Relaxed structures: VCr4Al

Films of VCr4Al with (101) faces were cut to different thicknesses. Each has the bulk's composition, and bare surfaces. The in-plane lattice was held at the bulk's, and all atoms relaxed.

The (101) surface of VCr4Al (P4/mmm), 5.5 Å film, spin-polarized, relaxed in PBEsol:
12
Lattice="9.1647 0 0 0 2.8808 0 0 0 17.5392" pbc="T T F"
Cr 5.993 0 6.746
Cr 1.137 1.44 6.731
Al 3.849 1.44 7.221
V 8.283 0 7.323
Cr 1.832 0 8.18
Cr 6.446 1.44 8.355
Cr 0.002 1.44 9.184
Cr 4.616 0 9.359
V 7.33 0 10.216
Al 2.599 1.44 10.318
Cr 0.455 0 10.793
Cr 5.312 1.44 10.809

The (101) surface of VCr4Al (P4/mmm), 8.2 Å film, spin-polarized, relaxed in PBEsol:
18
Lattice="9.1647 0 0 0 2.8808 0 0 0 20.2741" pbc="T T F"
Cr 5.991 0 6.699
Cr 1.093 1.44 6.739
Al 3.851 1.44 7.275
V 8.276 0 7.372
Cr 1.789 0 8.171
Cr 6.438 1.44 8.348
Cr 4.714 0 9.307
Cr 0.055 1.44 9.27
V 7.354 0 10.137
Al 2.771 1.44 10.137
Cr 0.829 0 10.968
Cr 5.488 1.44 11.004
Cr 8.269 1.44 11.926
Cr 3.754 0 12.103
V 6.432 0 12.903
Al 1.692 1.44 12.999
Cr 4.45 1.44 13.535
Cr 8.717 0 13.575

The (101) surface of VCr4Al (P4/mmm), 10.9 Å film, spin-polarized, relaxed in PBEsol:
24
Lattice="9.1647 0 0 0 2.8808 0 0 0 23.009" pbc="T T F"
Cr 6.023 0 6.71
Cr 1.124 1.44 6.743
Al 3.871 1.44 7.239
V 8.281 0 7.394
Cr 1.811 0 8.169
Cr 6.453 1.44 8.38
Cr 4.724 0 9.26
Cr 0.068 1.44 9.273
V 7.375 0 10.172
Al 2.808 1.44 10.15
Cr 0.815 0 10.955
Cr 5.489 1.44 11.029
Cr 8.313 1.44 11.98
Cr 3.822 0 12.054
V 6.427 0 12.837
Al 1.829 1.44 12.859
Cr 9.078 0 13.749
Cr 4.569 1.44 13.736
Cr 7.349 1.44 14.629
Cr 2.827 0 14.84
V 5.521 0 15.615
Al 0.767 1.44 15.77
Cr 7.779 0 16.299
Cr 3.513 1.44 16.266
